Relaxed structures: Pd8Zn2Sb

Films of Pd8Zn2Sb with (110) faces were cut to different thicknesses. Each has the bulk's composition, and bare surfaces. Indices refer to the conventional cell of the ordered crystal (C2/m). The in-plane lattice was held at the bulk's, and all atoms relaxed.

Pd8Zn2Sb (C2/m), relaxed in r2SCAN:
{"group": "C2/m", "cell": {"a": 13.843, "b": 4.093, "c": 6.127, "beta": 106.45}, "sites": [["Pd", "4i", 0.0411, 0.5, 0.7358], ["Pd", "4i", 0.0997, 0, 0.4651], ["Pd", "4i", 0.1563, 0.5, 0.221], ["Pd", "4i", 0.1784, 0, 0.9269], ["Sb", "2a", 0, 0, 0], ["Zn", "4i", 0.218, 0.5, 0.6539]]}

The (110) surface of Pd8Zn2Sb (C2/m), 3.9 Å film, relaxed in r2SCAN:
11
Lattice="6.1274 -0.008 0 -1.9521 6.9485 0 0 0 16.5432" pbc="T T F"
Pd -0.12 6.902 6.701
Pd 3.466 5.705 6.961
Zn 1.104 4.774 7.344
Pd 5.034 3.5 7.478
Pd 2.385 2.385 7.872
Sb -0.002 1.197 8.272
Pd 3.739 0.002 8.671
Pd -0.862 5.835 9.065
Zn 3.068 4.561 9.199
Pd 0.706 3.63 9.582
Pd 4.292 2.433 9.843

The (110) surface of Pd8Zn2Sb (C2/m), 3.9 Å film, relaxed in PBEsol:
11
Lattice="6.0913 -0.0001 0 -1.9316 6.8974 0 0 0 16.5432" pbc="T T F"
Pd -0.107 6.857 6.711
Pd 3.467 5.693 6.984
Zn 1.116 4.724 7.329
Pd 4.986 3.494 7.489
Pd 2.394 2.363 7.879
Sb 0 1.189 8.272
Pd 3.697 0.015 8.664
Pd -0.827 5.782 9.054
Zn 3.044 4.551 9.214
Pd 0.692 3.582 9.559
Pd 4.267 2.418 9.833

The (110) surface of Pd8Zn2Sb (C2/m), 7.7 Å film, relaxed in r2SCAN:
22
Lattice="6.1274 -0.008 0 -1.9521 6.9485 0 0 0 20.4148" pbc="T T F"
Pd 1.779 0.006 6.575
Pd 3.469 5.437 7.056
Zn 1.062 4.778 7.325
Pd 5.091 3.349 7.642
Pd 2.385 2.6 7.835
Sb 0.033 1.075 8.19
Pd 3.682 0.106 8.514
Pd -0.717 5.79 8.972
Zn 3.121 4.556 9.431
Pd 0.721 3.666 9.753
Pd 4.312 2.353 10.111
Pd 1.811 1.231 10.304
Pd 3.45 6.867 10.662
Zn 1.049 5.976 10.984
Pd -1.24 4.75 11.443
Pd 2.44 3.478 11.9
Sb -0.038 2.517 12.225
Pd 3.737 0.984 12.58
Pd 1.031 0.235 12.773
Zn 3.109 5.755 13.09
Pd 0.701 5.095 13.359
Pd 4.344 3.578 13.839

The (110) surface of Pd8Zn2Sb (C2/m), 7.7 Å film, relaxed in PBEsol:
22
Lattice="6.0913 -0.0001 0 -1.9316 6.8974 0 0 0 20.4148" pbc="T T F"
Pd 1.784 0.016 6.62
Pd 3.477 5.453 7.074
Zn 1.082 4.735 7.34
Pd 5.047 3.359 7.658
Pd 2.395 2.562 7.872
Sb 0.033 1.092 8.21
Pd 3.662 0.108 8.545
Pd -0.696 5.752 8.989
Zn 3.088 4.559 9.428
Pd 0.701 3.611 9.749
Pd 4.273 2.353 10.096
Pd 1.819 1.214 10.319
Pd 3.459 6.853 10.666
Zn 1.071 5.905 10.987
Pd -1.236 4.712 11.425
Pd 2.429 3.459 11.87
Sb -0.033 2.475 12.205
Pd 3.696 1.005 12.543
Pd 1.044 0.208 12.756
Zn 3.078 5.729 13.075
Pd 0.682 5.012 13.34
Pd 4.308 3.551 13.795

The (110) surface of Pd8Zn2Sb (C2/m), 11.6 Å film, relaxed in r2SCAN:
33
Lattice="6.1274 -0.008 0 -1.9521 6.9485 0 0 0 24.2864" pbc="T T F"
Pd 1.792 0.003 6.581
Pd 3.468 5.495 7.023
Zn 1.07 4.78 7.28
Pd 5.076 3.386 7.583
Pd 2.394 2.569 7.805
Sb -0.003 1.088 8.161
Pd 3.673 0.064 8.56
Pd -0.737 5.817 8.986
Zn 3.157 4.544 9.374
Pd 0.737 3.699 9.659
Pd 4.339 2.322 10.037
Pd 1.781 1.255 10.308
Pd 3.441 6.766 10.749
Zn 1.041 5.962 11.031
Pd -1.149 4.663 11.479
Pd 2.464 3.66 11.786
Sb -0.003 2.395 12.143
Pd 3.657 1.121 12.501
Pd 1.143 0.127 12.808
Zn 3.128 5.768 13.255
Pd 0.728 4.964 13.537
Pd 4.34 3.527 13.978
Pd 1.782 2.459 14.249
Pd 5.384 1.082 14.627
Zn 2.964 0.237 14.913
Pd -1.221 5.921 15.301
Pd 2.448 4.718 15.726
Sb -0.003 3.701 16.125
Pd 3.727 2.212 16.482
Pd 1.045 1.395 16.703
Zn 5.051 0.001 17.007
Pd 0.701 6.235 17.263
Pd 4.329 4.779 17.705

The (110) surface of Pd8Zn2Sb (C2/m), 11.6 Å film, relaxed in PBEsol:
33
Lattice="6.0913 -0.0001 0 -1.9316 6.8974 0 0 0 24.2864" pbc="T T F"
Pd 1.797 0.014 6.642
Pd 3.476 5.506 7.065
Zn 1.09 4.738 7.317
Pd 5.035 3.395 7.626
Pd 2.405 2.536 7.864
Sb 0.002 1.104 8.202
Pd 3.653 0.076 8.601
Pd -0.711 5.776 9.02
Zn 3.122 4.554 9.397
Pd 0.721 3.647 9.685
Pd 4.294 2.333 10.051
Pd 1.794 1.24 10.336
Pd 3.454 6.771 10.754
Zn 1.066 5.902 11.052
Pd -1.151 4.641 11.479
Pd 2.454 3.623 11.792
Sb 0 2.378 12.143
Pd 3.637 1.133 12.495
Pd 1.151 0.115 12.807
Zn 3.093 5.752 13.234
Pd 0.706 4.882 13.533
Pd 4.297 3.516 13.951
Pd 1.797 2.422 14.236
Pd 5.37 1.109 14.601
Zn 2.969 0.202 14.889
Pd -1.22 5.877 15.266
Pd 2.438 4.68 15.686
Sb -0.002 3.652 16.085
Pd 3.687 2.22 16.422
Pd 1.056 1.361 16.66
Zn 5.001 0.018 16.969
Pd 0.684 6.147 17.221
Pd 4.294 4.742 17.644
